Relaxed structures: InGa4AlN6

In InGa4AlN6, every Al atom was replaced by B, Sc or Y. Each began in the structure of InGa4AlN6, and the atoms and the lattice relaxed within its symmetry.

InGa4YN6 (Cm), relaxed in PBEsol (VASP):
{"group": "Cm", "cell": {"a": 12.176, "b": 3.328, "c": 7.892, "beta": 103.52}, "sites": [["Ga", "2a", 0.0507, 0, 0.6099], ["Ga", "2a", 0.1084, 0, 0.2114], ["Ga", "2a", 0.2227, 0.5, 0.9497], ["Ga", "2a", 0.4521, 0, 0.8952], ["In", "2a", 0.3917, 0, 0.2721], ["N", "2a", 0.0259, 0.5, 0.1391], ["N", "2a", 0.0766, 0.5, 0.7598], ["N", "2a", 0.1587, 0, 0.4621], ["N", "2a", 0.2294, 0, 0.0855], ["N", "2a", 0.3599, 0.5, 0.8523], ["N", "2a", 0.4079, 0.5, 0.4438], ["Y", "2a", 0.266, 0.5, 0.5691]]}

InGa4ScN6 (Cm), held on the lattice of InGa4AlN6, relaxed in PBEsol (VASP):
{"group": "Cm", "cell": {"a": 11.898, "b": 3.221, "c": 7.688, "beta": 105.27}, "sites": [["Ga", "2a", 0.0542, 0, 0.614], ["Ga", "2a", 0.1116, 0, 0.2145], ["Ga", "2a", 0.2219, 0.5, 0.9443], ["Ga", "2a", 0.449, 0, 0.8881], ["In", "2a", 0.3922, 0, 0.2758], ["N", "2a", 0.0243, 0.5, 0.1404], ["N", "2a", 0.0735, 0.5, 0.7613], ["N", "2a", 0.167, 0, 0.4728], ["N", "2a", 0.2291, 0, 0.0837], ["N", "2a", 0.3539, 0.5, 0.8379], ["N", "2a", 0.4043, 0.5, 0.4522], ["Sc", "2a", 0.269, 0.5, 0.565]]}
